Relaxed structures: LuFeSi

In LuFeSi, every Lu atom was replaced by Zr or Hf. Each began in the structure of LuFeSi, and the atoms and the lattice relaxed within its symmetry.

LuFeSi (P4/nmm), relaxed in r2SCAN (our DFT code):
{"group": "P4/nmm", "origin": 2, "cell": {"a": 3.992, "c": 6.206}, "sites": [["Fe", "2a", 0.25, 0.75, 0], ["Lu", "2c", 0.25, 0.25, 0.6866], ["Si", "2c", 0.25, 0.25, 0.1864]]}

LuFeSi (P4/nmm), relaxed in GAM (VASP):
{"group": "P4/nmm", "origin": 2, "cell": {"a": 3.918, "c": 6.359}, "sites": [["Fe", "2a", 0.25, 0.75, 0], ["Lu", "2c", 0.25, 0.25, 0.6751], ["Si", "2c", 0.25, 0.25, 0.1866]]}

LuFeSi (P4/nmm), relaxed in r2SCAN+rVV10 (VASP):
{"group": "P4/nmm", "origin": 2, "cell": {"a": 3.986, "c": 6.185}, "sites": [["Fe", "2a", 0.25, 0.75, 0], ["Lu", "2c", 0.25, 0.25, 0.6845], ["Si", "2c", 0.25, 0.25, 0.1868]]}

LuFeSi (P4/nmm), relaxed in HISS (our DFT code):
{"group": "P4/nmm", "origin": 2, "cell": {"a": 4.014, "c": 6.129}, "sites": [["Fe", "2a", 0.25, 0.75, 0], ["Lu", "2c", 0.25, 0.25, 0.6908], ["Si", "2c", 0.25, 0.25, 0.179]]}

ZrFeSi (P4/nmm), relaxed in PBEsol (our DFT code):
{"group": "P4/nmm", "origin": 2, "cell": {"a": 3.796, "c": 6.215}, "sites": [["Fe", "2a", 0.25, 0.75, 0], ["Si", "2c", 0.25, 0.25, 0.2099], ["Zr", "2c", 0.25, 0.25, 0.6832]]}

ZrFeSi (P4/nmm), relaxed in r2SCAN+rVV10 (VASP):
{"group": "P4/nmm", "origin": 2, "cell": {"a": 3.845, "c": 6.171}, "sites": [["Fe", "2a", 0.25, 0.75, 0], ["Si", "2c", 0.25, 0.25, 0.2063], ["Zr", "2c", 0.25, 0.25, 0.6892]]}

ZrFeSi (P4/nmm), relaxed in HSE06 (our DFT code):
{"group": "P4/nmm", "origin": 2, "cell": {"a": 3.852, "c": 6.15}, "sites": [["Fe", "2a", 0.25, 0.75, 0], ["Si", "2c", 0.25, 0.25, 0.2031], ["Zr", "2c", 0.25, 0.25, 0.6959]]}

ZrFeSi (P4/nmm), relaxed in HISS (our DFT code):
{"group": "P4/nmm", "origin": 2, "cell": {"a": 3.851, "c": 6.12}, "sites": [["Fe", "2a", 0.25, 0.75, 0], ["Si", "2c", 0.25, 0.25, 0.2009], ["Zr", "2c", 0.25, 0.25, 0.6987]]}

HfFeSi (P4/nmm), relaxed in PBEsol (our DFT code):
{"group": "P4/nmm", "origin": 2, "cell": {"a": 3.76, "c": 6.182}, "sites": [["Fe", "2a", 0.25, 0.75, 0], ["Hf", "2c", 0.25, 0.25, 0.681], ["Si", "2c", 0.25, 0.25, 0.2151]]}

HfFeSi (P4/nmm), relaxed in GAM (VASP) (doubtful: it relaxed to a cell whose proportions differ from the given one's by over 8%):
{"group": "P4/nmm", "origin": 2, "cell": {"a": 3.663, "c": 6.363}, "sites": [["Fe", "2a", 0.25, 0.75, 0], ["Hf", "2c", 0.25, 0.25, 0.6649], ["Si", "2c", 0.25, 0.25, 0.2165]]}

HfFeSi (P4/nmm), relaxed in r2SCAN+rVV10 (VASP):
{"group": "P4/nmm", "origin": 2, "cell": {"a": 3.813, "c": 6.089}, "sites": [["Fe", "2a", 0.25, 0.75, 0], ["Hf", "2c", 0.25, 0.25, 0.6894], ["Si", "2c", 0.25, 0.25, 0.2123]]}

HfFeSi (P4/nmm), relaxed in HSE06 (our DFT code):
{"group": "P4/nmm", "origin": 2, "cell": {"a": 3.84, "c": 6.08}, "sites": [["Fe", "2a", 0.25, 0.75, 0], ["Hf", "2c", 0.25, 0.25, 0.6965], ["Si", "2c", 0.25, 0.25, 0.2076]]}

HfFeSi (P4/nmm), relaxed in HISS (our DFT code):
{"group": "P4/nmm", "origin": 2, "cell": {"a": 3.84, "c": 6.049}, "sites": [["Fe", "2a", 0.25, 0.75, 0], ["Hf", "2c", 0.25, 0.25, 0.7001], ["Si", "2c", 0.25, 0.25, 0.2064]]}

ZrFeSi (P4/nmm), held on the lattice of LuFeSi, relaxed in r2SCAN (our DFT code):
{"group": "P4/nmm", "origin": 2, "cell": {"a": 3.992, "c": 6.206}, "sites": [["Fe", "2a", 0.25, 0.75, 0], ["Si", "2c", 0.25, 0.25, 0.2052], ["Zr", "2c", 0.25, 0.25, 0.7009]]}

ZrFeSi (P4/nmm), held on the lattice of LuFeSi, relaxed in PBEsol (our DFT code):
{"group": "P4/nmm", "origin": 2, "cell": {"a": 3.946, "c": 6.229}, "sites": [["Fe", "2a", 0.25, 0.75, 0], ["Si", "2c", 0.25, 0.25, 0.2055], ["Zr", "2c", 0.25, 0.25, 0.6957]]}

ZrFeSi (P4/nmm), held on the lattice of LuFeSi, relaxed in r2SCAN+rVV10 (VASP):
{"group": "P4/nmm", "origin": 2, "cell": {"a": 3.985, "c": 6.184}, "sites": [["Fe", "2a", 0.25, 0.75, 0], ["Si", "2c", 0.25, 0.25, 0.2059], ["Zr", "2c", 0.25, 0.25, 0.6996]]}

ZrFeSi (P4/nmm), held on the lattice of LuFeSi, relaxed in HSE06 (our DFT code):
{"group": "P4/nmm", "origin": 2, "cell": {"a": 4.013, "c": 6.187}, "sites": [["Fe", "2a", 0.25, 0.75, 0], ["Si", "2c", 0.25, 0.25, 0.2037], ["Zr", "2c", 0.25, 0.25, 0.7074]]}

ZrFeSi (P4/nmm), held on the lattice of LuFeSi, relaxed in HISS (our DFT code):
{"group": "P4/nmm", "origin": 2, "cell": {"a": 4.014, "c": 6.129}, "sites": [["Fe", "2a", 0.25, 0.75, 0], ["Si", "2c", 0.25, 0.25, 0.2037], ["Zr", "2c", 0.25, 0.25, 0.7102]]}
